Relaxed structures: Fe6SnSi

In Fe6SnSi, every Sn atom was replaced by Zn, In, Sb or Pb. Each began in the structure of Fe6SnSi, and the atoms and the lattice relaxed within its symmetry.

Fe6SnSi (P4/mmm), spin-polarized, relaxed in AM05 (VASP):
{"group": "P4/mmm", "cell": {"a": 3.955, "c": 5.985}, "sites": [["Fe", "1a", 0, 0, 0], ["Fe", "1d", 0.5, 0.5, 0.5], ["Fe", "4i", 0, 0.5, 0.2278], ["Si", "1c", 0.5, 0.5, 0], ["Sn", "1b", 0, 0, 0.5]]}

Fe6SnSi (P4/mmm), spin-polarized, relaxed in SOGGA11 (VASP):
{"group": "P4/mmm", "cell": {"a": 4.048, "c": 6.308}, "sites": [["Fe", "1a", 0, 0, 0], ["Fe", "1d", 0.5, 0.5, 0.5], ["Fe", "4i", 0, 0.5, 0.2253], ["Si", "1c", 0.5, 0.5, 0], ["Sn", "1b", 0, 0, 0.5]]}

Fe6SnSi (P4/mmm), spin-polarized, relaxed in r2SCAN (our DFT code) (doubtful):
{"group": "P4/mmm", "cell": {"a": 3.898, "c": 6.622}, "sites": [["Fe", "1a", 0, 0, 0], ["Fe", "1d", 0.5, 0.5, 0.5], ["Fe", "4i", 0, 0.5, 0.2292], ["Si", "1c", 0.5, 0.5, 0], ["Sn", "1b", 0, 0, 0.5]]}

Fe6SnSi (P4/mmm), spin-polarized, relaxed in HISS (our DFT code) (doubtful):
{"group": "P4/mmm", "cell": {"a": 4.121, "c": 6.317}, "sites": [["Fe", "1a", 0, 0, 0], ["Fe", "1d", 0.5, 0.5, 0.5], ["Fe", "4i", 0, 0.5, 0.2287], ["Si", "1c", 0.5, 0.5, 0], ["Sn", "1b", 0, 0, 0.5]]}

Fe6ZnSi (P4/mmm), spin-polarized, relaxed in SOGGA11 (VASP):
{"group": "P4/mmm", "cell": {"a": 4.118, "c": 5.716}, "sites": [["Fe", "1a", 0, 0, 0], ["Fe", "1d", 0.5, 0.5, 0.5], ["Fe", "4i", 0, 0.5, 0.2373], ["Si", "1c", 0.5, 0.5, 0], ["Zn", "1b", 0, 0, 0.5]]}

Fe6ZnSi (P4/mmm), spin-polarized, relaxed in r2SCAN (our DFT code) (doubtful):
{"group": "P4/mmm", "cell": {"a": 3.8, "c": 6.492}, "sites": [["Fe", "1a", 0, 0, 0], ["Fe", "1d", 0.5, 0.5, 0.5], ["Fe", "4i", 0, 0.5, 0.244], ["Si", "1c", 0.5, 0.5, 0], ["Zn", "1b", 0, 0, 0.5]]}

Fe6InSi (P4/mmm), spin-polarized, relaxed in SOGGA11 (VASP):
{"group": "P4/mmm", "cell": {"a": 4.017, "c": 6.481}, "sites": [["Fe", "1a", 0, 0, 0], ["Fe", "1d", 0.5, 0.5, 0.5], ["Fe", "4i", 0, 0.5, 0.2229], ["In", "1b", 0, 0, 0.5], ["Si", "1c", 0.5, 0.5, 0]]}

Fe6InSi (P4/mmm), spin-polarized, relaxed in r2SCAN (our DFT code) (doubtful):
{"group": "P4/mmm", "cell": {"a": 3.865, "c": 6.778}, "sites": [["Fe", "1a", 0, 0, 0], ["Fe", "1d", 0.5, 0.5, 0.5], ["Fe", "4i", 0, 0.5, 0.2291], ["In", "1b", 0, 0, 0.5], ["Si", "1c", 0.5, 0.5, 0]]}

Fe6SbSi (P4/mmm), spin-polarized, relaxed in SOGGA11 (VASP):
{"group": "P4/mmm", "cell": {"a": 4.061, "c": 6.209}, "sites": [["Fe", "1a", 0, 0, 0], ["Fe", "1d", 0.5, 0.5, 0.5], ["Fe", "4i", 0, 0.5, 0.2297], ["Sb", "1b", 0, 0, 0.5], ["Si", "1c", 0.5, 0.5, 0]]}

Fe6SbSi (P4/mmm), spin-polarized, relaxed in r2SCAN (our DFT code) (doubtful):
{"group": "P4/mmm", "cell": {"a": 3.919, "c": 6.53}, "sites": [["Fe", "1a", 0, 0, 0], ["Fe", "1d", 0.5, 0.5, 0.5], ["Fe", "4i", 0, 0.5, 0.2304], ["Sb", "1b", 0, 0, 0.5], ["Si", "1c", 0.5, 0.5, 0]]}

Fe6PbSi (P4/mmm), spin-polarized, relaxed in AM05 (VASP):
{"group": "P4/mmm", "cell": {"a": 3.915, "c": 6.312}, "sites": [["Fe", "1a", 0, 0, 0], ["Fe", "1d", 0.5, 0.5, 0.5], ["Fe", "4i", 0, 0.5, 0.2201], ["Pb", "1b", 0, 0, 0.5], ["Si", "1c", 0.5, 0.5, 0]]}

Fe6PbSi (P4/mmm), spin-polarized, relaxed in SOGGA11 (VASP):
{"group": "P4/mmm", "cell": {"a": 4.006, "c": 6.622}, "sites": [["Fe", "1a", 0, 0, 0], ["Fe", "1d", 0.5, 0.5, 0.5], ["Fe", "4i", 0, 0.5, 0.219], ["Pb", "1b", 0, 0, 0.5], ["Si", "1c", 0.5, 0.5, 0]]}

Fe6PbSi (P4/mmm), spin-polarized, relaxed in r2SCAN (our DFT code) (doubtful):
{"group": "P4/mmm", "cell": {"a": 3.861, "c": 7.037}, "sites": [["Fe", "1a", 0, 0, 0], ["Fe", "1d", 0.5, 0.5, 0.5], ["Fe", "4i", 0, 0.5, 0.2232], ["Pb", "1b", 0, 0, 0.5], ["Si", "1c", 0.5, 0.5, 0]]}

Fe6ZnSi (P4/mmm), held on the lattice of Fe6SnSi, spin-polarized, relaxed in PBEsol (our DFT code):
{"group": "P4/mmm", "cell": {"a": 3.954, "c": 6.013}, "sites": [["Fe", "1a", 0, 0, 0], ["Fe", "1d", 0.5, 0.5, 0.5], ["Fe", "4i", 0, 0.5, 0.24], ["Si", "1c", 0.5, 0.5, 0], ["Zn", "1b", 0, 0, 0.5]]}

Fe6ZnSi (P4/mmm), held on the lattice of Fe6SnSi, spin-polarized, relaxed in SOGGA11 (VASP):
{"group": "P4/mmm", "cell": {"a": 4.048, "c": 6.307}, "sites": [["Fe", "1a", 0, 0, 0], ["Fe", "1d", 0.5, 0.5, 0.5], ["Fe", "4i", 0, 0.5, 0.2386], ["Si", "1c", 0.5, 0.5, 0], ["Zn", "1b", 0, 0, 0.5]]}

Fe6ZnSi (P4/mmm), held on the lattice of Fe6SnSi, spin-polarized, relaxed in r2SCAN (our DFT code) (doubtful):
{"group": "P4/mmm", "cell": {"a": 3.898, "c": 6.623}, "sites": [["Fe", "1a", 0, 0, 0], ["Fe", "1d", 0.5, 0.5, 0.5], ["Fe", "4i", 0, 0.5, 0.2438], ["Si", "1c", 0.5, 0.5, 0], ["Zn", "1b", 0, 0, 0.5]]}
